Relaxed structures: CaRhF6

In CaRhF6, one Ca atom in 4 was replaced by Na, Sb or La. All runs used one cell of 32 atoms, in which the atoms and the lattice relaxed.

CaRhF6 (R-3), spin-polarized, relaxed in r2SCAN:
{"group": "R-3", "cell": {"a": 5.246, "c": 14.642}, "sites": [["Ca", "3a", 0, 0, 0], ["F", "18f", 0.0036, 0.2971, 0.5768], ["Rh", "3b", 0, 0, 0.5]]}

CaRhF6 (R-3), spin-polarized, relaxed in HSE06 (doubtful: it relaxed to a cell whose proportions differ from the given one's by over 8%):
{"group": "R-3", "cell": {"a": 5.6, "c": 14.424}, "sites": [["Ca", "3a", 0, 0, 0], ["F", "18f", 0.034, 0.422, 0.2433], ["Rh", "3b", 0, 0, 0.5]]}

Na substituting for Ca in CaRhF6 (R-3), 1 in 4, spin-polarized, relaxed in r2SCAN:
{"group": "R-3", "cell": {"a": 10.44, "c": 14.701}, "sites": [["Ca", "9e", 0, 0.5, 0], ["F", "18f", 0.0008, 0.8522, 0.4236], ["F", "18f", 0.0029, 0.3512, 0.4269], ["F", "18f", 0.0177, 0.8328, 0.7553], ["F", "18f", 0.0246, 0.1884, 0.9087], ["Na", "3a", 0, 0, 0], ["Rh", "3b", 0, 0, 0.5], ["Rh", "9d", 0, 0.5, 0.5]]}

Na substituting for Ca in CaRhF6 (R-3), 1 in 4, spin-polarized, relaxed in PBEsol:
{"group": "R-3", "cell": {"a": 10.883, "c": 14.426}, "sites": [["Ca", "9e", 0, 0.5, 0], ["F", "18f", 0.0158, 0.3171, 0.7568], ["F", "18f", 0.0164, 0.8174, 0.756], ["F", "18f", 0.0166, 0.8661, 0.4233], ["F", "18f", 0.0348, 0.1869, 0.908], ["Na", "3a", 0, 0, 0], ["Rh", "3b", 0, 0, 0.5], ["Rh", "9d", 0, 0.5, 0.5]]}

Sb substituting for Ca in CaRhF6 (R-3), 1 in 4, spin-polarized, relaxed in r2SCAN:
{"group": "R-3", "cell": {"a": 10.491, "c": 14.659}, "sites": [["Ca", "9e", 0, 0.5, 0], ["F", "18f", 0.0014, 0.8528, 0.423], ["F", "18f", 0.0034, 0.3538, 0.4235], ["F", "18f", 0.0163, 0.8293, 0.7574], ["F", "18f", 0.0178, 0.1778, 0.913], ["Rh", "3b", 0, 0, 0.5], ["Rh", "9d", 0, 0.5, 0.5], ["Sb", "3a", 0, 0, 0]]}

Sb substituting for Ca in CaRhF6 (R-3), 1 in 4, spin-polarized, relaxed in PBEsol:
{"group": "R-3", "cell": {"a": 10.876, "c": 14.381}, "sites": [["Ca", "9e", 0, 0.5, 0], ["F", "18f", 0.0153, 0.8166, 0.7567], ["F", "18f", 0.0157, 0.8651, 0.4228], ["F", "18f", 0.0159, 0.3169, 0.7563], ["F", "18f", 0.0297, 0.1773, 0.9134], ["Rh", "3b", 0, 0, 0.5], ["Rh", "9d", 0, 0.5, 0.5], ["Sb", "3a", 0, 0, 0]]}

La substituting for Ca in CaRhF6 (R-3), 1 in 4, spin-polarized, relaxed in r2SCAN (doubtful: two programs disagree under PBEsol):
{"group": "R-3", "cell": {"a": 10.484, "c": 14.849}, "sites": [["Ca", "9e", 0, 0.5, 0], ["F", "18f", 0.0048, 0.6405, 0.585], ["F", "18f", 0.0053, 0.1808, 0.9045], ["F", "18f", 0.0057, 0.8549, 0.4238], ["F", "18f", 0.0125, 0.8259, 0.7603], ["La", "3a", 0, 0, 0], ["Rh", "3b", 0, 0, 0.5], ["Rh", "9d", 0, 0.5, 0.5]]}

La substituting for Ca in CaRhF6 (R-3), 1 in 4, spin-polarized, relaxed in PBEsol (doubtful: two programs disagree under PBEsol):
{"group": "R-3", "cell": {"a": 10.979, "c": 14.524}, "sites": [["Ca", "9e", 0, 0.5, 0], ["F", "18f", 0.01, 0.8097, 0.7616], ["F", "18f", 0.0141, 0.3745, 0.4145], ["F", "18f", 0.0218, 0.1807, 0.9065], ["F", "18f", 0.0245, 0.8718, 0.4235], ["La", "3a", 0, 0, 0], ["Rh", "3b", 0, 0, 0.5], ["Rh", "9d", 0, 0.5, 0.5]]}
